Computed properties of Ga5P2As2Sb (C2)

The starting structure is that of GaAs (F-43m), with 2/5 of the As replaced by P and 1/5 of the As replaced by Sb in one ordered arrangement.

VASP relaxed the cell in r2SCAN, with PBE PAW potentials (P, Ga_d, As, Sb), a 450 eV cutoff, Gaussian smearing of 0.02 eV. That geometry also served for the hybrid HSE06 (VASP).

Computing times, on virtual CPUs of a shared Intel Xeon server
Method | k-points | One run
r2SCAN (VASP) | 5×5×4 | not given
r2SCAN+D3(BJ) (GPAW) | 5×5×4 | 7.7 min on 2 CPUs
TASK (VASP) | 5×5×4 | not given
M11 (VASP) | 3×3×2 | not given
HSE06 (VASP) | 3×3×2 | not given
One run is the wall time to compute the 10-atom cell from scratch, at fixed geometry with those k-points, plus any analysis of its bands, orbitals and charges, which differs between methods.

Spin-orbit coupling is left out of the properties listed below, though the crystal holds Sb. The formation energy's elemental references include orthorhombic P.

The crystal is monoclinic (C2). Its primitive cell in JSON:
{"lattice_angstrom": [[6.3444, -2.8352, -0.0069], [6.3444, 2.8352, -0.0069], [-6.3512, 0.0, 6.3311]], "species": ["P", "P", "Ga", "Ga", "Ga", "Ga", "Ga", "As", "As", "Sb"], "fractional": [[0.953, 0.2504, 0.2976], [0.7496, 0.047, 0.7024], [0.9758, 0.8236, 0.1887], [0.8263, 0.5946, 0.5985], [0.6149, 0.3851, 0.0], [0.4054, 0.1737, 0.4015], [0.1764, 0.0242, 0.8113], [0.1543, 0.456, 0.9031], [0.544, 0.8457, 0.0969], [0.3503, 0.6497, 0.5]]}

Property | Method and value
Band gap (eV) | r2SCAN gives 1.26, HSE06 gives 1.69
Formation energy (eV/atom) | r2SCAN gives −0.414
Volume per atom (Å³) | r2SCAN gives 22.75
Bulk modulus (GPa) | r2SCAN gives 73

In r2SCAN the gap is direct. M11 typically makes a semiconductor's gap 4.2 eV too wide. The hybrid M11 in the program VASP disagrees on the band gap, giving 5.54 eV. Local-orbital LDA in the program SIESTA disagrees on the band gap, giving 0.65 eV.

At 0 K, PBEsol in the program VASP finds no imaginary vibration at the zone centre.